Relaxed structures: Ga3Al5N7P

In Ga3Al5N7P, every P atom was replaced by As or Sb. Each began in the structure of Ga3Al5N7P, and the atoms and the lattice relaxed within its symmetry.

Ga3Al5N7P (P3m1), relaxed in MS1 (VASP):
{"group": "P3m1", "cell": {"a": 3.209, "c": 21.033}, "sites": [["Al", "1a", 0, 0, 0.1391], ["Al", "1a", 0, 0, 0.3791], ["Al", "1a", 0, 0, 0.6186], ["Al", "1a", 0, 0, 0.8517], ["Al", "1c", "2/3", "1/3", 0.7353], ["Ga", "1c", "2/3", "1/3", 0.0199], ["Ga", "1c", "2/3", "1/3", 0.2593], ["Ga", "1c", "2/3", "1/3", 0.4987], ["N", "1a", 0, 0, 0.2293], ["N", "1a", 0, 0, 0.4696], ["N", "1a", 0, 0, 0.7095], ["N", "1c", "2/3", "1/3", 0.113], ["N", "1c", "2/3", "1/3", 0.3533], ["N", "1c", "2/3", "1/3", 0.5932], ["N", "1c", "2/3", "1/3", 0.8261], ["P", "1a", 0, 0, 0.9644]]}

Ga3Al5N7P (P3m1), relaxed in OFR2 (VASP):
{"group": "P3m1", "cell": {"a": 3.206, "c": 21.071}, "sites": [["Al", "1a", 0, 0, 0.139], ["Al", "1a", 0, 0, 0.3792], ["Al", "1a", 0, 0, 0.6187], ["Al", "1a", 0, 0, 0.8516], ["Al", "1c", "2/3", "1/3", 0.7352], ["Ga", "1c", "2/3", "1/3", 0.0201], ["Ga", "1c", "2/3", "1/3", 0.2594], ["Ga", "1c", "2/3", "1/3", 0.4994], ["N", "1a", 0, 0, 0.2291], ["N", "1a", 0, 0, 0.4698], ["N", "1a", 0, 0, 0.7094], ["N", "1c", "2/3", "1/3", 0.1128], ["N", "1c", "2/3", "1/3", 0.3531], ["N", "1c", "2/3", "1/3", 0.5933], ["N", "1c", "2/3", "1/3", 0.826], ["P", "1a", 0, 0, 0.9639]]}

Ga3Al5N7As (P3m1), unstable to distortion according to a learned potential, relaxed in PBEsol (VASP):
{"group": "P3m1", "cell": {"a": 3.105, "c": 23.602}, "sites": [["Al", "1a", 0, 0, 0.1719], ["Al", "1a", 0, 0, 0.3891], ["Al", "1a", 0, 0, 0.6064], ["Al", "1a", 0, 0, 0.8188], ["Al", "1c", "2/3", "1/3", 0.7124], ["As", "1a", 0, 0, 0.9265], ["Ga", "1c", "2/3", "1/3", 0.0618], ["Ga", "1c", "2/3", "1/3", 0.281], ["Ga", "1c", "2/3", "1/3", 0.4983], ["N", "1a", 0, 0, 0.2523], ["N", "1a", 0, 0, 0.4695], ["N", "1a", 0, 0, 0.6868], ["N", "1c", "2/3", "1/3", 0.1471], ["N", "1c", "2/3", "1/3", 0.364], ["N", "1c", "2/3", "1/3", 0.5813], ["N", "1c", "2/3", "1/3", 0.7928]]}

Ga3Al5N7Sb (P3m1), relaxed in PBEsol (VASP):
{"group": "P3m1", "cell": {"a": 3.126, "c": 24.009}, "sites": [["Al", "1a", 0, 0, 0.1776], ["Al", "1a", 0, 0, 0.3903], ["Al", "1a", 0, 0, 0.603], ["Al", "1a", 0, 0, 0.8108], ["Al", "1c", "2/3", "1/3", 0.7067], ["Ga", "1c", "2/3", "1/3", 0.0699], ["Ga", "1c", "2/3", "1/3", 0.2844], ["Ga", "1c", "2/3", "1/3", 0.4971], ["N", "1a", 0, 0, 0.257], ["N", "1a", 0, 0, 0.4696], ["N", "1a", 0, 0, 0.6823], ["N", "1c", "2/3", "1/3", 0.1539], ["N", "1c", "2/3", "1/3", 0.3664], ["N", "1c", "2/3", "1/3", 0.5791], ["N", "1c", "2/3", "1/3", 0.786], ["Sb", "1a", 0, 0, 0.9258]]}

Ga3Al5N7Sb (P3m1), relaxed in OFR2 (VASP):
{"group": "P3m1", "cell": {"a": 3.125, "c": 24.136}, "sites": [["Al", "1a", 0, 0, 0.1787], ["Al", "1a", 0, 0, 0.3906], ["Al", "1a", 0, 0, 0.6028], ["Al", "1a", 0, 0, 0.81], ["Al", "1c", "2/3", "1/3", 0.7062], ["Ga", "1c", "2/3", "1/3", 0.0715], ["Ga", "1c", "2/3", "1/3", 0.2851], ["Ga", "1c", "2/3", "1/3", 0.4971], ["N", "1a", 0, 0, 0.2576], ["N", "1a", 0, 0, 0.4694], ["N", "1a", 0, 0, 0.6818], ["N", "1c", "2/3", "1/3", 0.155], ["N", "1c", "2/3", "1/3", 0.3667], ["N", "1c", "2/3", "1/3", 0.5787], ["N", "1c", "2/3", "1/3", 0.7851], ["Sb", "1a", 0, 0, 0.9237]]}
